Relaxed structures: Pb2ZrTiO6

Biaxial strain was applied to Pb2ZrTiO6 in the (001) plane. Positive strain is tensile. Indices refer to the conventional cell of the ordered crystal (Pmm2). On the tetragonal axes of the simpler crystal in which Ti and Zr aren't told apart, (001) is of the type {001}. The atoms and the rest of the lattice relaxed, so that the only stress is the imposed one.

Pb2ZrTiO6 (Pmm2), -1.6% biaxial strain in the (001) plane, relaxed in PBEsol (VASP):
{"group": "Pmm2", "cell": {"a": 3.948, "b": 7.814, "c": 4.395}, "sites": [["O", "1a", 0, 0, 0.5857], ["O", "1b", 0, 0.5, 0.5642], ["O", "1c", 0.5, 0, 0.0333], ["O", "1d", 0.5, 0.5, 0.0716], ["O", "2h", 0.5, 0.2612, 0.5762], ["Pb", "2g", 0, 0.2584, 0.9278], ["Ti", "1d", 0.5, 0.5, 0.4721], ["Zr", "1c", 0.5, 0, 0.4789]]}

Pb2ZrTiO6 (Pmm2), -0.8% biaxial strain in the (001) plane, relaxed in PBEsol (VASP):
{"group": "Pm", "cell": {"a": 3.98, "b": 7.877, "c": 4.323, "beta": 90.02}, "sites": [["O", "1a", 0.4997, 0, 0.031], ["O", "1a", 0.9999, 0, 0.5827], ["O", "1b", 0.4998, 0.5, 0.0678], ["O", "1b", 0.9998, 0.5, 0.5635], ["O", "2c", 0.4997, 0.2615, 0.5738], ["Pb", "2c", 0.0005, 0.2588, 0.9302], ["Ti", "1b", 0.5004, 0.5, 0.4755], ["Zr", "1a", 0.4999, 0, 0.4854]]}

Pb2ZrTiO6 (Pmm2), +0.8% biaxial strain in the (001) plane, relaxed in PBEsol (VASP):
{"group": "Pm", "cell": {"a": 4.044, "b": 8.004, "c": 4.216, "beta": 90.06}, "sites": [["O", "1a", 0.4994, 0, 0.0295], ["O", "1a", 0.9997, 0, 0.5762], ["O", "1b", 0.4996, 0.5, 0.0627], ["O", "1b", 0.9991, 0.5, 0.5627], ["O", "2c", 0.499, 0.262, 0.5701], ["Pb", "2c", 0.0013, 0.2597, 0.932], ["Ti", "1b", 0.5018, 0.5, 0.4815], ["Zr", "1a", 0.4999, 0, 0.4972]]}

Pb2ZrTiO6 (Pmm2), +1.6% biaxial strain in the (001) plane, relaxed in PBEsol (VASP):
{"group": "Pm", "cell": {"a": 4.076, "b": 8.068, "c": 4.178, "beta": 90.08}, "sites": [["O", "1a", 0.4993, 0, 0.0298], ["O", "1a", 0.9997, 0, 0.5731], ["O", "1b", 0.4993, 0.5, 0.0613], ["O", "1b", 0.9984, 0.5, 0.5627], ["O", "2c", 0.4987, 0.2622, 0.5689], ["Pb", "2c", 0.0016, 0.2601, 0.9314], ["Ti", "1b", 0.5028, 0.5, 0.4841], ["Zr", "1a", 0.4999, 0, 0.5024]]}

Pb2ZrTiO6 (Pmm2), +1.6% biaxial strain in the (001) plane, other dimensions held, relaxed in PBEsol (VASP):
{"group": "Pm", "cell": {"a": 4.076, "b": 8.068, "c": 4.264, "beta": 90.01}, "sites": [["O", "1a", 0.4995, 0, 0.0337], ["O", "1a", 0.9998, 0, 0.5755], ["O", "1b", 0.4997, 0.5, 0.0697], ["O", "1b", 0.9991, 0.5, 0.566], ["O", "2c", 0.4992, 0.2619, 0.5716], ["Pb", "2c", 0.0009, 0.2595, 0.9241], ["Ti", "1b", 0.5018, 0.5, 0.4814], ["Zr", "1a", 0.4999, 0, 0.4963]]}
